Relaxed structures: InGa4As5

In InGa4As5, one Ga atom in 12 (site 3 of 4) was replaced by Be, Zn or Sn. All runs used one cell of 30 atoms, in which the atoms and the lattice relaxed.

InGa4As5 (Cm), relaxed in PBE (VASP):
{"group": "Cm", "cell": {"a": 7.149, "b": 4.131, "c": 17.081, "beta": 98.03}, "sites": [["As", "2a", 0.0538, 0.5, 0.6606], ["As", "2a", 0.147, 0, 0.4405], ["As", "2a", 0.2485, 0.5, 0.2454], ["As", "2a", 0.3501, 0, 0.0503], ["As", "2a", 0.4516, 0.5, 0.8551], ["Ga", "2a", 0.0007, 0, 0.0025], ["Ga", "2a", 0.1023, 0.5, 0.8074], ["Ga", "2a", 0.2975, 0.5, 0.3926], ["Ga", "2a", 0.3992, 0, 0.1975], ["In", "2a", 0.1994, 0, 0.598]]}

Be substituting for Ga (site 3 of 4) in InGa4As5 (Cm), 1 in 12, relaxed in PBE (VASP):
30
Lattice="0.0008 7.0893 0.0144 -6.1391 -3.5454 0.0144 -2.1051 1.2154 16.7456" pbc="T T T"
Ga -4.098 0.005 0.084
Ga -6.145 3.546 0.099
Ga -2.048 3.546 0.076
As -6.135 -1.185 0.894
As -4.091 2.369 0.895
As -2.051 5.903 0.895
Ga -6.115 -1.196 3.396
Ga -4.104 2.414 3.397
Ga -2.096 5.892 3.397
As -2.054 1.185 4.136
As -6.145 1.186 4.15
As -4.1 4.73 4.315
Ga -2.071 1.195 6.638
Be -4.118 4.741 6.612
Ga -6.162 1.195 6.652
As -4.111 -0.136 7.294
As -6.03 3.628 7.308
As -2.19 3.628 7.294
In -4.132 0.011 9.924
In -6.168 3.573 9.938
In -2.092 3.571 9.926
As -6.176 -1.161 11.044
As -4.123 2.371 11.039
As -2.068 5.93 11.039
Ga -6.201 -1.146 13.515
Ga -4.152 2.393 13.509
Ga -2.102 5.944 13.509
As -6.193 1.215 14.336
As -2.103 1.212 14.322
As -4.144 4.756 14.326

Zn substituting for Ga (site 3 of 4) in InGa4As5 (Cm), 1 in 12, relaxed in PBE (VASP):
30
Lattice="0.0007 7.1361 0.0145 -6.1797 -3.5686 0.0145 -2.119 1.2234 16.8364" pbc="T T T"
Ga -4.124 -0.001 0.062
Ga -6.181 3.571 0.077
Ga -2.066 3.572 0.067
As -6.182 -1.189 0.869
As -4.12 2.374 0.865
As -2.056 5.949 0.865
Ga -6.175 -1.192 3.374
Ga -4.13 2.403 3.368
Ga -2.086 5.943 3.368
As -6.185 1.194 4.168
As -2.067 1.192 4.154
As -4.123 4.759 4.176
Ga -6.202 1.204 6.682
Ga -2.084 1.201 6.668
Zn -4.146 4.772 6.658
As -4.138 0 7.404
As -6.189 3.583 7.419
As -2.084 3.582 7.399
In -4.159 0.043 10.036
In -2.087 3.584 10.034
In -6.236 3.581 10.051
As -6.201 -1.178 11.12
As -4.153 2.412 11.124
As -2.105 5.959 11.124
Ga -6.238 -1.156 13.593
Ga -4.178 2.414 13.596
Ga -2.12 5.979 13.596
As -6.234 1.219 14.403
As -2.113 1.221 14.389
As -4.175 4.789 14.409

Sn substituting for Ga (site 3 of 4) in InGa4As5 (Cm), 1 in 12, relaxed in PBE (VASP):
30
Lattice="-0.0036 7.2435 -0.0004 -6.2748 -3.6187 -0.0004 -2.0914 1.2075 16.8715" pbc="T T T"
Ga -4.183 0 0.041
Ga -6.276 3.625 0.041
Ga -2.095 3.623 0.048
As -6.278 -1.203 0.803
As -4.187 2.413 0.804
As -2.093 6.04 0.804
Ga -6.301 -1.19 3.289
Ga -4.187 2.389 3.289
Ga -2.072 6.052 3.289
As -4.189 4.832 3.993
As -6.279 1.212 4.094
As -2.095 1.209 4.095
Ga -6.274 1.209 6.576
Ga -2.09 1.206 6.577
Sn -4.183 4.829 6.657
As -4.186 0.157 7.484
As -6.413 3.548 7.484
As -1.954 3.542 7.485
In -4.182 0.018 10.175
In -6.291 3.615 10.175
In -2.076 3.613 10.177
As -6.263 -1.212 11.162
As -4.185 2.429 11.162
As -2.105 6.03 11.162
Ga -6.271 -1.207 13.66
Ga -4.186 2.42 13.663
Ga -2.098 6.035 13.663
As -6.278 1.209 14.412
As -2.092 1.21 14.412
As -4.187 4.831 14.424
